Relaxed structures: Ge2Bi3SbTe8

Sheets with different numbers of (001) layers were taken from layered Ge2Bi3SbTe8, stacked as in the bulk. Indices refer to the conventional cell of the ordered crystal (Pm). On the hexagonal axes of the simpler crystal in which Sb and Bi aren't told apart, (001) is of the type {0001}. Each sheet stands free in vacuum, and its atoms and in-plane lattice relaxed.

A sheet of Ge2Bi3SbTe8 (Pm), 1 layer, relaxed in rev-vdW-DF2 (VASP):
14
Lattice="4.3172 0 0 0 7.4881 0 0 0 24.0209" pbc="T T F"
Te 0 0.068 6.476
Te 2.159 3.678 6.509
Sb 0 2.48 8.211
Bi 2.159 6.245 8.225
Te 2.159 1.263 10.276
Te 0 4.978 10.294
Ge 0 7.481 11.92
Ge 2.159 3.749 11.999
Te 0 2.492 13.643
Te 2.159 6.249 13.633
Bi 0 4.993 15.744
Bi 2.159 1.25 15.777
Te 2.159 3.751 17.521
Te 0 7.481 17.531

A sheet of Ge2Bi3SbTe8 (Pm), 2 layers, relaxed in rev-vdW-DF2 (VASP):
28
Lattice="4.3284 0 0 0 7.5073 0 0 0 37.8168" pbc="T T F"
Te 0 0.071 6.471
Te 2.164 3.689 6.506
Sb 0 2.494 8.2
Bi 2.164 6.27 8.216
Te 2.164 1.267 10.261
Te 0 4.992 10.279
Ge 0 0.007 11.892
Ge 2.164 3.776 11.979
Te 0 2.499 13.622
Te 2.164 6.266 13.608
Bi 2.164 1.256 15.745
Bi 0 5.013 15.703
Te 2.164 3.762 17.488
Te 0 7.502 17.521
Te 0 2.537 20.296
Te 2.164 6.181 20.326
Sb 0 4.96 22.038
Bi 2.164 1.228 22.064
Te 2.164 3.754 24.093
Te 0 7.471 24.115
Ge 0 2.457 25.74
Ge 2.164 6.222 25.821
Te 2.164 1.242 27.441
Te 0 4.982 27.454
Bi 0 7.482 29.549
Bi 2.164 3.728 29.582
Te 0 2.476 31.331
Te 2.164 6.244 31.319
